Relaxed structures: LaMnTiSn2

In LaMnTiSn2, every La atom was replaced by Y, Pr or Gd. Each began in the structure of LaMnTiSn2, and the atoms and the lattice relaxed within its symmetry.

YMnTiSn2 (I-4m2), spin-polarized, relaxed in r2SCAN (VASP) (doubtful):
{"group": "I-4m2", "cell": {"a": 4.221, "c": 12.671}, "sites": [["Mn", "2d", 0, 0.5, 0.75], ["Sn", "4e", 0, 0, 0.3897], ["Ti", "2c", 0, 0.5, 0.25], ["Y", "2a", 0, 0, 0]]}

PrMnTiSn2 (I-4m2), spin-polarized, relaxed in r2SCAN (VASP) (doubtful):
{"group": "I-4m2", "cell": {"a": 4.368, "c": 12.59}, "sites": [["Mn", "2d", 0, 0.5, 0.75], ["Pr", "2a", 0, 0, 0], ["Sn", "4e", 0, 0, 0.3855], ["Ti", "2c", 0, 0.5, 0.25]]}
